Computed properties of BaAgCuSb2 (P4/nmm)

The starting structure is a calculated one from the Open Quantum Materials Database.

We optimised the atoms and lattice with plane-wave r2SCAN in our DFT code, keeping the symmetry. For comparison we relaxed it with PBEsol (our DFT code), the machine-learned potential PET-OMat-S and r2SCAN+D3(BJ) (our DFT code).

Computing times, on virtual CPUs of a shared AMD EPYC server
Method | k-points | One run
r2SCAN (our DFT code) | 7×7×3 | 72 s on 1 CPU
r2SCAN (VASP) | 7×7×3 | not given
PBEsol (our DFT code) | 7×7×3 | 38 s on 1 CPU
r2SCAN+D3(BJ) (our DFT code) | 7×7×3 | 54 s on 1 CPU
TM (VASP) | 7×7×3 | not given
HSE06 (our DFT code) | 7×7×3 | 2.1 min on 8 CPUs
HISS (our DFT code) | 7×7×3 | 1.9 min on 8 CPUs
PET-OMat-S | n/a | under 1 s on 1 CPU
One run is the wall time to compute the 10-atom cell from scratch, at fixed geometry with those k-points, plus any analysis of its bands, orbitals and charges, which differs between methods.

The density of states is a broadened average over interpolated bands, and can be 20% or more from the value at the Fermi level itself.

The crystal is tetragonal (P4/nmm). Its primitive cell in extended XYZ format, in Å:
10
Lattice="4.7718 0 0 0 4.7718 0 0 0 11.0758" pbc="T T T"
Cu 2.386 0 6.852
Cu 0 2.386 4.224
Ag 0 0 0
Ag 2.386 2.386 0
Sb 0 0 5.538
Sb 2.386 2.386 5.538
Sb 2.386 0 9.48
Sb 0 2.386 1.596
Ba 2.386 0 2.745
Ba 0 2.386 8.331

Property | r2SCAN | PBEsol | PET-OMat-S | r2SCAN+D3(BJ)
Formation energy (eV/atom) | −0.582 | −0.533 | −0.493 | −0.581
Volume per atom (Å³) | 25.22 | 24.17 | 25.65 | 24.65
Bulk modulus (GPa) | n/a | 66 | 53 | n/a
Density of states at E_F (states/eV per atom) | 0.36 | 0.36 | n/a | 0.35
Shear modulus (GPa) | n/a | 29 | 23 | n/a
Debye temperature from elasticity (K) | n/a | 224 | 201 | n/a
Highest phonon at Γ (cm⁻¹) | n/a | 179 | 163 | n/a

It has no band gap in r2SCAN. It has none in HSE06 or HISS either.

At 0 K, PBEsol finds no imaginary vibration at the zone centre.